Relaxed structures: SiGe9

A uniaxial stress strained SiGe9 along [110]. Positive strain is tensile. Indices refer to the conventional cell of the ordered crystal (I-4m2). On the cubic axes of the simpler crystal in which Ge and Si aren't told apart, [110] is of the type <100>. The atoms and the rest of the lattice relaxed, so that the only stress is the imposed one.

SiGe9 (I-4m2), relaxed in HSE06 (our DFT code):
{"group": "I-4m2", "cell": {"a": 4.001, "c": 28.284}, "sites": [["Ge", "2a", 0, 0, 0], ["Ge", "4e", 0, 0, 0.2017], ["Ge", "4e", 0, 0, 0.3992], ["Ge", "4f", 0, 0.5, 0.0504], ["Ge", "4f", 0, 0.5, 0.6512], ["Si", "2c", 0, 0.5, 0.25]]}

SiGe9 (I-4m2), relaxed in AM05 (VASP):
{"group": "I-4m2", "cell": {"a": 4.0, "c": 28.129}, "sites": [["Ge", "2a", 0, 0, 0], ["Ge", "4e", 0, 0, 0.2018], ["Ge", "4e", 0, 0, 0.3992], ["Ge", "4f", 0, 0.5, 0.0504], ["Ge", "4f", 0, 0.5, 0.6512], ["Si", "2c", 0, 0.5, 0.25]]}

SiGe9 (I-4m2), relaxed in r2SCAN0 (our DFT code):
{"group": "I-4m2", "cell": {"a": 3.968, "c": 28.085}, "sites": [["Ge", "2a", 0, 0, 0], ["Ge", "4e", 0, 0, 0.2016], ["Ge", "4e", 0, 0, 0.3993], ["Ge", "4f", 0, 0.5, 0.0504], ["Ge", "4f", 0, 0.5, 0.651], ["Si", "2c", 0, 0.5, 0.25]]}

SiGe9 (I-4m2), relaxed in LDA (CP2K):
{"group": "I-4m2", "cell": {"a": 3.944, "c": 27.747}, "sites": [["Ge", "2a", 0, 0, 0], ["Ge", "4e", 0, 0, 0.2015], ["Ge", "4e", 0, 0, 0.3993], ["Ge", "4f", 0, 0.5, 0.0503], ["Ge", "4f", 0, 0.5, 0.651], ["Si", "2c", 0, 0.5, 0.25]]}

SiGe9 (I-4m2), -1.6% uniaxial strain along [110], relaxed in HSE06 (our DFT code):
{"group": "F222", "cell": {"a": 5.568, "b": 5.683, "c": 28.403}, "sites": [["Ge", "4a", 0, 0, 0], ["Ge", "8g", 0, 0, 0.2017], ["Ge", "8g", 0, 0, 0.3992], ["Ge", "8h", 0.25, 0.25, 0.0504], ["Ge", "8h", 0.25, 0.25, 0.6512], ["Si", "4c", 0.25, 0.25, 0.25]]}

SiGe9 (I-4m2), -1.6% uniaxial strain along [110], relaxed in PBEsol (our DFT code):
{"group": "F222", "cell": {"a": 5.567, "b": 5.682, "c": 28.249}, "sites": [["Ge", "4a", 0, 0, 0], ["Ge", "8g", 0, 0, 0.2018], ["Ge", "8g", 0, 0, 0.3992], ["Ge", "8h", 0.25, 0.25, 0.0504], ["Ge", "8h", 0.25, 0.25, 0.6512], ["Si", "4c", 0.25, 0.25, 0.25]]}

SiGe9 (I-4m2), -1.6% uniaxial strain along [110], relaxed in r2SCAN (our DFT code):
{"group": "F222", "cell": {"a": 5.565, "b": 5.679, "c": 28.285}, "sites": [["Ge", "4a", 0, 0, 0], ["Ge", "8g", 0, 0, 0.2017], ["Ge", "8g", 0, 0, 0.3992], ["Ge", "8h", 0.25, 0.25, 0.0504], ["Ge", "8h", 0.25, 0.25, 0.6511], ["Si", "4c", 0.25, 0.25, 0.25]]}

SiGe9 (I-4m2), -1.6% uniaxial strain along [110], relaxed in r2SCAN0 (our DFT code):
{"group": "F222", "cell": {"a": 5.523, "b": 5.637, "c": 28.203}, "sites": [["Ge", "4a", 0, 0, 0], ["Ge", "8g", 0, 0, 0.2016], ["Ge", "8g", 0, 0, 0.3993], ["Ge", "8h", 0.25, 0.25, 0.0504], ["Ge", "8h", 0.25, 0.25, 0.651], ["Si", "4c", 0.25, 0.25, 0.25]]}

SiGe9 (I-4m2), -1.6% uniaxial strain along [110], relaxed in LDA (CP2K):
{"group": "F222", "cell": {"a": 5.489, "b": 5.601, "c": 27.871}, "sites": [["Ge", "4a", 0, 0, 0], ["Ge", "8g", 0, 0, 0.2015], ["Ge", "8g", 0, 0, 0.3993], ["Ge", "8h", 0.25, 0.25, 0.0503], ["Ge", "8h", 0.25, 0.25, 0.651], ["Si", "4c", 0.25, 0.25, 0.25]]}

SiGe9 (I-4m2), -0.8% uniaxial strain along [110], relaxed in HSE06 (our DFT code):
{"group": "F222", "cell": {"a": 5.614, "b": 5.67, "c": 28.342}, "sites": [["Ge", "4a", 0, 0, 0], ["Ge", "8g", 0, 0, 0.2017], ["Ge", "8g", 0, 0, 0.3992], ["Ge", "8h", 0.25, 0.25, 0.0504], ["Ge", "8h", 0.25, 0.25, 0.6512], ["Si", "4c", 0.25, 0.25, 0.25]]}

SiGe9 (I-4m2), -0.8% uniaxial strain along [110], relaxed in PBEsol (our DFT code):
{"group": "F222", "cell": {"a": 5.613, "b": 5.67, "c": 28.182}, "sites": [["Ge", "4a", 0, 0, 0], ["Ge", "8g", 0, 0, 0.2018], ["Ge", "8g", 0, 0, 0.3992], ["Ge", "8h", 0.25, 0.25, 0.0504], ["Ge", "8h", 0.25, 0.25, 0.6512], ["Si", "4c", 0.25, 0.25, 0.25]]}

SiGe9 (I-4m2), -0.8% uniaxial strain along [110], relaxed in r2SCAN (our DFT code):
{"group": "F222", "cell": {"a": 5.61, "b": 5.667, "c": 28.222}, "sites": [["Ge", "4a", 0, 0, 0], ["Ge", "8g", 0, 0, 0.2017], ["Ge", "8g", 0, 0, 0.3992], ["Ge", "8h", 0.25, 0.25, 0.0504], ["Ge", "8h", 0.25, 0.25, 0.6511], ["Si", "4c", 0.25, 0.25, 0.25]]}

SiGe9 (I-4m2), -0.8% uniaxial strain along [110], relaxed in r2SCAN0 (our DFT code):
{"group": "F222", "cell": {"a": 5.568, "b": 5.624, "c": 28.142}, "sites": [["Ge", "4a", 0, 0, 0], ["Ge", "8g", 0, 0, 0.2016], ["Ge", "8g", 0, 0, 0.3993], ["Ge", "8h", 0.25, 0.25, 0.0504], ["Ge", "8h", 0.25, 0.25, 0.651], ["Si", "4c", 0.25, 0.25, 0.25]]}

SiGe9 (I-4m2), -0.8% uniaxial strain along [110], relaxed in LDA (CP2K):
{"group": "F222", "cell": {"a": 5.533, "b": 5.589, "c": 27.808}, "sites": [["Ge", "4a", 0, 0, 0], ["Ge", "8g", 0, 0, 0.2015], ["Ge", "8g", 0, 0, 0.3993], ["Ge", "8h", 0.25, 0.25, 0.0503], ["Ge", "8h", 0.25, 0.25, 0.651], ["Si", "4c", 0.25, 0.25, 0.25]]}

SiGe9 (I-4m2), +0.8% uniaxial strain along [110], relaxed in HSE06 (our DFT code):
{"group": "F222", "cell": {"a": 5.647, "b": 5.704, "c": 28.228}, "sites": [["Ge", "4a", 0, 0, 0], ["Ge", "8g", 0, 0, 0.2017], ["Ge", "8g", 0, 0, 0.3992], ["Ge", "8h", 0.25, 0.25, 0.1512], ["Ge", "8h", 0.25, 0.25, 0.5504], ["Si", "4d", 0.25, 0.25, 0.75]]}

SiGe9 (I-4m2), +0.8% uniaxial strain along [110], relaxed in PBEsol (our DFT code):
{"group": "F222", "cell": {"a": 5.646, "b": 5.703, "c": 28.055}, "sites": [["Ge", "4a", 0, 0, 0], ["Ge", "8g", 0, 0, 0.2018], ["Ge", "8g", 0, 0, 0.3992], ["Ge", "8h", 0.25, 0.25, 0.1512], ["Ge", "8h", 0.25, 0.25, 0.5504], ["Si", "4d", 0.25, 0.25, 0.75]]}

SiGe9 (I-4m2), +0.8% uniaxial strain along [110], relaxed in r2SCAN (our DFT code):
{"group": "F222", "cell": {"a": 5.644, "b": 5.701, "c": 28.104}, "sites": [["Ge", "4a", 0, 0, 0], ["Ge", "8g", 0, 0, 0.2017], ["Ge", "8g", 0, 0, 0.3992], ["Ge", "8h", 0.25, 0.25, 0.1511], ["Ge", "8h", 0.25, 0.25, 0.5504], ["Si", "4d", 0.25, 0.25, 0.75]]}

SiGe9 (I-4m2), +0.8% uniaxial strain along [110], relaxed in r2SCAN0 (our DFT code):
{"group": "F222", "cell": {"a": 5.6, "b": 5.658, "c": 28.028}, "sites": [["Ge", "4a", 0, 0, 0], ["Ge", "8g", 0, 0, 0.2016], ["Ge", "8g", 0, 0, 0.3993], ["Ge", "8h", 0.25, 0.25, 0.151], ["Ge", "8h", 0.25, 0.25, 0.5504], ["Si", "4d", 0.25, 0.25, 0.75]]}

SiGe9 (I-4m2), +0.8% uniaxial strain along [110], relaxed in LDA (CP2K):
{"group": "F222", "cell": {"a": 5.567, "b": 5.622, "c": 27.689}, "sites": [["Ge", "4a", 0, 0, 0], ["Ge", "8g", 0, 0, 0.2015], ["Ge", "8g", 0, 0, 0.3993], ["Ge", "8h", 0.25, 0.25, 0.151], ["Ge", "8h", 0.25, 0.25, 0.5503], ["Si", "4d", 0.25, 0.25, 0.75]]}

SiGe9 (I-4m2), +1.6% uniaxial strain along [110], relaxed in HSE06 (our DFT code):
{"group": "F222", "cell": {"a": 5.635, "b": 5.749, "c": 28.174}, "sites": [["Ge", "4a", 0, 0, 0], ["Ge", "8g", 0, 0, 0.2018], ["Ge", "8g", 0, 0, 0.3992], ["Ge", "8h", 0.25, 0.25, 0.1512], ["Ge", "8h", 0.25, 0.25, 0.5504], ["Si", "4d", 0.25, 0.25, 0.75]]}

SiGe9 (I-4m2), +1.6% uniaxial strain along [110], relaxed in PBEsol (our DFT code):
{"group": "F222", "cell": {"a": 5.635, "b": 5.748, "c": 27.995}, "sites": [["Ge", "4a", 0, 0, 0], ["Ge", "8g", 0, 0, 0.2018], ["Ge", "8g", 0, 0, 0.3992], ["Ge", "8h", 0.25, 0.25, 0.1512], ["Ge", "8h", 0.25, 0.25, 0.5504], ["Si", "4d", 0.25, 0.25, 0.75]]}

SiGe9 (I-4m2), +1.6% uniaxial strain along [110], relaxed in r2SCAN (our DFT code):
{"group": "F222", "cell": {"a": 5.634, "b": 5.746, "c": 28.048}, "sites": [["Ge", "4a", 0, 0, 0], ["Ge", "8g", 0, 0, 0.2017], ["Ge", "8g", 0, 0, 0.3992], ["Ge", "8h", 0.25, 0.25, 0.1511], ["Ge", "8h", 0.25, 0.25, 0.5504], ["Si", "4d", 0.25, 0.25, 0.75]]}

SiGe9 (I-4m2), +1.6% uniaxial strain along [110], relaxed in AM05 (VASP):
{"group": "F222", "cell": {"a": 5.634, "b": 5.748, "c": 28.0}, "sites": [["Ge", "4a", 0, 0, 0], ["Ge", "8g", 0, 0, 0.2018], ["Ge", "8g", 0, 0, 0.3992], ["Ge", "8h", 0.25, 0.25, 0.1512], ["Ge", "8h", 0.25, 0.25, 0.5504], ["Si", "4d", 0.25, 0.25, 0.75]]}

SiGe9 (I-4m2), +1.6% uniaxial strain along [110], relaxed in r2SCAN0 (our DFT code):
{"group": "F222", "cell": {"a": 5.589, "b": 5.703, "c": 27.975}, "sites": [["Ge", "4a", 0, 0, 0], ["Ge", "8g", 0, 0, 0.2016], ["Ge", "8g", 0, 0, 0.3993], ["Ge", "8h", 0.25, 0.25, 0.1511], ["Ge", "8h", 0.25, 0.25, 0.5504], ["Si", "4d", 0.25, 0.25, 0.75]]}

SiGe9 (I-4m2), +1.6% uniaxial strain along [110], relaxed in LDA (CP2K):
{"group": "F222", "cell": {"a": 5.556, "b": 5.667, "c": 27.632}, "sites": [["Ge", "4a", 0, 0, 0], ["Ge", "8g", 0, 0, 0.2015], ["Ge", "8g", 0, 0, 0.3993], ["Ge", "8h", 0.25, 0.25, 0.151], ["Ge", "8h", 0.25, 0.25, 0.5504], ["Si", "4d", 0.25, 0.25, 0.75]]}

SiGe9 (I-4m2), +1.6% uniaxial strain along [110], other dimensions held, relaxed in HSE06 (our DFT code):
{"group": "F222", "cell": {"a": 5.659, "b": 5.749, "c": 28.282}, "sites": [["Ge", "4a", 0, 0, 0], ["Ge", "8g", 0, 0, 0.2018], ["Ge", "8g", 0, 0, 0.3992], ["Ge", "8h", 0.25, 0.25, 0.1512], ["Ge", "8h", 0.25, 0.25, 0.5504], ["Si", "4d", 0.25, 0.25, 0.75]]}

SiGe9 (I-4m2), +1.6% uniaxial strain along [110], other dimensions held, relaxed in PBEsol (our DFT code):
{"group": "F222", "cell": {"a": 5.658, "b": 5.748, "c": 28.118}, "sites": [["Ge", "4a", 0, 0, 0], ["Ge", "8g", 0, 0, 0.2018], ["Ge", "8g", 0, 0, 0.3992], ["Ge", "8h", 0.25, 0.25, 0.1512], ["Ge", "8h", 0.25, 0.25, 0.5504], ["Si", "4d", 0.25, 0.25, 0.75]]}

SiGe9 (I-4m2), +1.6% uniaxial strain along [110], other dimensions held, relaxed in r2SCAN (our DFT code):
{"group": "F222", "cell": {"a": 5.655, "b": 5.746, "c": 28.162}, "sites": [["Ge", "4a", 0, 0, 0], ["Ge", "8g", 0, 0, 0.2017], ["Ge", "8g", 0, 0, 0.3992], ["Ge", "8h", 0.25, 0.25, 0.1511], ["Ge", "8h", 0.25, 0.25, 0.5504], ["Si", "4d", 0.25, 0.25, 0.75]]}

SiGe9 (I-4m2), +1.6% uniaxial strain along [110], other dimensions held, relaxed in r2SCAN0 (our DFT code):
{"group": "F222", "cell": {"a": 5.613, "b": 5.703, "c": 28.08}, "sites": [["Ge", "4a", 0, 0, 0], ["Ge", "8g", 0, 0, 0.2016], ["Ge", "8g", 0, 0, 0.3993], ["Ge", "8h", 0.25, 0.25, 0.1511], ["Ge", "8h", 0.25, 0.25, 0.5504], ["Si", "4d", 0.25, 0.25, 0.75]]}

SiGe9 (I-4m2), +1.6% uniaxial strain along [110], other dimensions held, relaxed in LDA (CP2K):
{"group": "F222", "cell": {"a": 5.578, "b": 5.667, "c": 27.746}, "sites": [["Ge", "4a", 0, 0, 0], ["Ge", "8g", 0, 0, 0.2015], ["Ge", "8g", 0, 0, 0.3993], ["Ge", "8h", 0.25, 0.25, 0.151], ["Ge", "8h", 0.25, 0.25, 0.5504], ["Si", "4d", 0.25, 0.25, 0.75]]}
